Orthorhombic FeV4TaO12 from first principles

The starting structure is that of WV2O6 (P4_2/mnm), with W replaced by equal parts of Fe and Ta in one ordered arrangement.

PBE: plane-wave DFT (VASP), gave the structure
PET-OMat-S: machine-learned potential, relaxed for itself
r2SCAN: meta-GGA DFT (VASP), at the PBE geometry

Computing times, on virtual CPUs of a shared server
Method | k-points | One run
PBE (VASP) | 7×7×4 | 4 min on 16 CPUs
r2SCAN (VASP) | 7×7×4 | 11 min on 16 CPUs
PET-OMat-S | n/a | under 1 s on 1 CPU
One run is the wall time to compute the 18-atom cell from scratch, at fixed geometry with those k-points, plus any analysis of its bands, orbitals and charges, which differs between methods.

The density of states is a broadened average over interpolated bands, and can be 20% or more from the value at the Fermi level itself. PBE often misses the gap of magnetic compounds like this one. Bulk FeV4TaO12 was computed with parallel spins. At its relaxed geometry under PBE, one antiparallel start ends about 70 meV per magnetic atom lower, so the moment, gap and stability given are not the ground state's.

The crystal is orthorhombic (Cmmm). Its primitive cell in extended XYZ format, in Å:
18
Lattice="3.2886 -3.2525 0 3.2886 3.2525 0 0 0 8.7615" pbc="T T T"
O 3.289 -1.232 0
O 1.307 0 4.381
O 5.27 0 4.381
O 3.289 1.232 0
O 3.289 1.348 5.96
O 3.289 -1.348 5.96
O 3.289 1.348 2.802
O 1.323 0 1.481
O 5.254 0 1.481
O 5.254 0 7.28
O 1.323 0 7.28
O 3.289 -1.348 2.802
V 3.289 0 1.575
V 0 0 3.019
V 0 0 5.742
V 3.289 0 7.187
Fe 3.289 0 4.381
Ta 0 0 0

At 0 K, PET-OMat-S finds it unstable, with imaginary vibration at the zone centre (down to 44i cm⁻¹).

Property | Method and value
Formation energy (eV/atom) | PBE gives −2.286
Spin moment per atom (μB) | PBE gives 0.39, r2SCAN gives 0.41
Volume per atom (Å³) | PBE gives 10.41, PET-OMat-S gives 10.70
Bulk modulus (GPa) | PET-OMat-S gives 217
Density of states within 0.4 eV of E_F (states/eV per atom) | PBE gives 0.50, r2SCAN gives 0.40

It has no band gap in PBE, and the states at the Fermi level are mainly V d.